Relaxed structures: W2Ag

In W2Ag, every Ag atom was replaced by Co or Cu. Each began in the structure of W2Ag, and the atoms and the lattice relaxed within its symmetry.

W2Ag (Fmmm), relaxed in r2SCAN (VASP):
{"group": "Fmmm", "cell": {"a": 3.182, "b": 4.404, "c": 14.016}, "sites": [["Ag", "4a", 0, 0, 0], ["W", "8i", 0, 0, 0.3284]]}

W2Ag (Fmmm), relaxed in PBEsol (VASP):
{"group": "Fmmm", "cell": {"a": 3.181, "b": 4.356, "c": 13.871}, "sites": [["Ag", "4a", 0, 0, 0], ["W", "8i", 0, 0, 0.3292]]}

W2Ag (Fmmm), relaxed in LDA (Quantum ESPRESSO):
{"group": "Fmmm", "cell": {"a": 3.169, "b": 4.309, "c": 13.742}, "sites": [["Ag", "4a", 0, 0, 0], ["W", "8i", 0, 0, 0.3297]]}

W2Ag (Fmmm), relaxed in r2SCAN-L (VASP):
{"group": "Fmmm", "cell": {"a": 3.187, "b": 4.427, "c": 14.098}, "sites": [["Ag", "4a", 0, 0, 0], ["W", "8i", 0, 0, 0.3282]]}

W2Co (Fmmm), relaxed in r2SCAN (VASP):
{"group": "Fmmm", "cell": {"a": 3.476, "b": 4.049, "c": 11.913}, "sites": [["Co", "4a", 0, 0, 0], ["W", "8i", 0, 0, 0.3452]]}

W2Co (Fmmm), relaxed in PBEsol (VASP):
{"group": "Fmmm", "cell": {"a": 3.501, "b": 4.0, "c": 11.804}, "sites": [["Co", "4a", 0, 0, 0], ["W", "8i", 0, 0, 0.3455]]}

W2Co (Fmmm), relaxed in LDA (Quantum ESPRESSO):
{"group": "Fmmm", "cell": {"a": 3.492, "b": 3.953, "c": 11.706}, "sites": [["Co", "4a", 0, 0, 0], ["W", "8i", 0, 0, 0.3459]]}

W2Cu (Fmmm), relaxed in PBEsol (VASP):
{"group": "Fmmm", "cell": {"a": 3.234, "b": 4.204, "c": 12.747}, "sites": [["Cu", "4a", 0, 0, 0], ["W", "8i", 0, 0, 0.3381]]}

W2Cu (Fmmm), relaxed in LDA (Quantum ESPRESSO):
{"group": "Fmmm", "cell": {"a": 3.228, "b": 4.161, "c": 12.571}, "sites": [["Cu", "4a", 0, 0, 0], ["W", "8i", 0, 0, 0.3388]]}

W2Cu (Fmmm), relaxed in r2SCAN-L (VASP):
{"group": "Fmmm", "cell": {"a": 3.256, "b": 4.249, "c": 12.866}, "sites": [["Cu", "4a", 0, 0, 0], ["W", "8i", 0, 0, 0.3379]]}

W2Cu (Fmmm), held on the lattice of W2Ag, relaxed in r2SCAN (VASP):
{"group": "Fmmm", "cell": {"a": 3.182, "b": 4.404, "c": 14.016}, "sites": [["Cu", "4a", 0, 0, 0], ["W", "8i", 0, 0, 0.3333]]}

W2Cu (Fmmm), held on the lattice of W2Ag, relaxed in PBEsol (VASP):
{"group": "Fmmm", "cell": {"a": 3.181, "b": 4.356, "c": 13.871}, "sites": [["Cu", "4a", 0, 0, 0], ["W", "8i", 0, 0, 0.3339]]}

W2Cu (Fmmm), held on the lattice of W2Ag, relaxed in LDA (Quantum ESPRESSO):
{"group": "Fmmm", "cell": {"a": 3.169, "b": 4.31, "c": 13.742}, "sites": [["Cu", "4a", 0, 0, 0], ["W", "8i", 0, 0, 0.3347]]}
